Relaxed structures: ZrPt2Se3Te3

In ZrPt2Se3Te3, a fraction x of the Pt atoms was replaced by Sn. Every composition used one cell of 18 atoms with 4 of these sites, and the atoms and the lattice relaxed.

ZrPt2Se3Te3 (Cm), relaxed in rVV10:
{"group": "Cm", "cell": {"a": 6.802, "b": 3.921, "c": 17.213, "beta": 90.08}, "sites": [["Pt", "2a", 0, 0, 0.0172], ["Pt", "2a", 0.5, 0.5, 0.3073], ["Se", "2a", 0.1665, 0.5, 0.9435], ["Se", "2a", 0.1666, 0.5, 0.2308], ["Se", "2a", 0.3335, 0, 0.0906], ["Te", "2a", 0.1669, 0.5, 0.5657], ["Te", "2a", 0.333, 0, 0.7806], ["Te", "2a", 0.3335, 0, 0.391], ["Zr", "2a", 0, 0, 0.6733]]}

ZrPt2Se3Te3 (Cm), relaxed in r2SCAN+D3(BJ):
{"group": "Cm", "cell": {"a": 6.671, "b": 3.845, "c": 17.113, "beta": 90.11}, "sites": [["Pt", "2a", 0.0001, 0, 0.306], ["Pt", "2a", 0.5, 0.5, 0.0186], ["Se", "2a", 0.1664, 0.5, 0.9463], ["Se", "2a", 0.1666, 0.5, 0.2311], ["Se", "2a", 0.3335, 0, 0.0905], ["Te", "2a", 0.1669, 0.5, 0.5658], ["Te", "2a", 0.3332, 0, 0.78], ["Te", "2a", 0.3336, 0, 0.3885], ["Zr", "2a", 0.4997, 0.5, 0.6731]]}

Zr2SnPt3Se6Te6 (Cm), relaxed in r2SCAN+D3(BJ):
{"group": "Cm", "cell": {"a": 35.928, "b": 3.871, "c": 6.71, "beta": 100.54}, "sites": [["Pt", "2a", 0.0094, 0.5, 0.5099], ["Pt", "2a", 0.1559, 0, 0.156], ["Pt", "2a", 0.1565, 0.5, 0.6575], ["Se", "2a", 0.0471, 0, 0.6939], ["Se", "2a", 0.05, 0.5, 0.238], ["Se", "2a", 0.1196, 0.5, 0.9533], ["Se", "2a", 0.1206, 0, 0.4561], ["Se", "2a", 0.4682, 0, 0.78], ["Se", "2a", 0.4713, 0.5, 0.3266], ["Sn", "2a", 0.009, 0, 0.0093], ["Te", "2a", 0.1953, 0.5, 0.3615], ["Te", "2a", 0.196, 0, 0.863], ["Te", "2a", 0.2819, 0.5, 0.1136], ["Te", "2a", 0.282, 0, 0.6158], ["Te", "2a", 0.3844, 0.5, 0.5488], ["Te", "2a", 0.3857, 0, 0.0514], ["Zr", "2a", 0.3334, 0, 0.3325], ["Zr", "2a", 0.3338, 0.5, 0.8327]]}

Zr2Sn3PtSe6Te6 (Cm), relaxed in r2SCAN+D3(BJ):
{"group": "Cm", "cell": {"a": 38.412, "b": 3.905, "c": 6.756, "beta": 99.88}, "sites": [["Pt", "2a", 0.1603, 0.5, 0.6604], ["Se", "2a", 0.0456, 0, 0.7088], ["Se", "2a", 0.0464, 0.5, 0.211], ["Se", "2a", 0.1199, 0.5, 0.9286], ["Se", "2a", 0.1237, 0, 0.4799], ["Se", "2a", 0.464, 0, 0.798], ["Se", "2a", 0.4641, 0.5, 0.2956], ["Sn", "2a", 0.0049, 0.5, 0.5037], ["Sn", "2a", 0.0052, 0, 0.0032], ["Sn", "2a", 0.1564, 0, 0.158], ["Te", "2a", 0.1996, 0, 0.8486], ["Te", "2a", 0.2028, 0.5, 0.3862], ["Te", "2a", 0.2862, 0.5, 0.1217], ["Te", "2a", 0.2872, 0, 0.6241], ["Te", "2a", 0.3822, 0.5, 0.5486], ["Te", "2a", 0.3824, 0, 0.0508], ["Zr", "2a", 0.3344, 0, 0.3366], ["Zr", "2a", 0.3348, 0.5, 0.8365]]}

ZrSn2Se3Te3 (Cm), relaxed in rVV10:
{"group": "Cm", "cell": {"a": 6.936, "b": 3.999, "c": 19.156, "beta": 90.06}, "sites": [["Se", "2a", 0.1663, 0.5, 0.923], ["Se", "2a", 0.1673, 0.5, 0.2307], ["Se", "2a", 0.3334, 0, 0.0896], ["Sn", "2a", 0.001, 0, 0.314], ["Sn", "2a", 0.4999, 0.5, 0.0064], ["Te", "2a", 0.166, 0.5, 0.5798], ["Te", "2a", 0.3328, 0, 0.7691], ["Te", "2a", 0.3339, 0, 0.4128], ["Zr", "2a", 0.4993, 0.5, 0.6746]]}

ZrSn2Se3Te3 (Cm), relaxed in r2SCAN+D3(BJ):
{"group": "Cm", "cell": {"a": 6.801, "b": 3.925, "c": 19.36, "beta": 90.05}, "sites": [["Se", "2a", 0.1662, 0.5, 0.9253], ["Se", "2a", 0.1666, 0.5, 0.2373], ["Se", "2a", 0.3335, 0, 0.0847], ["Sn", "2a", 0.0003, 0, 0.3175], ["Sn", "2a", 0.4999, 0.5, 0.0053], ["Te", "2a", 0.1665, 0.5, 0.5802], ["Te", "2a", 0.3333, 0, 0.766], ["Te", "2a", 0.3337, 0, 0.4104], ["Zr", "2a", 0.5, 0.5, 0.6732]]}
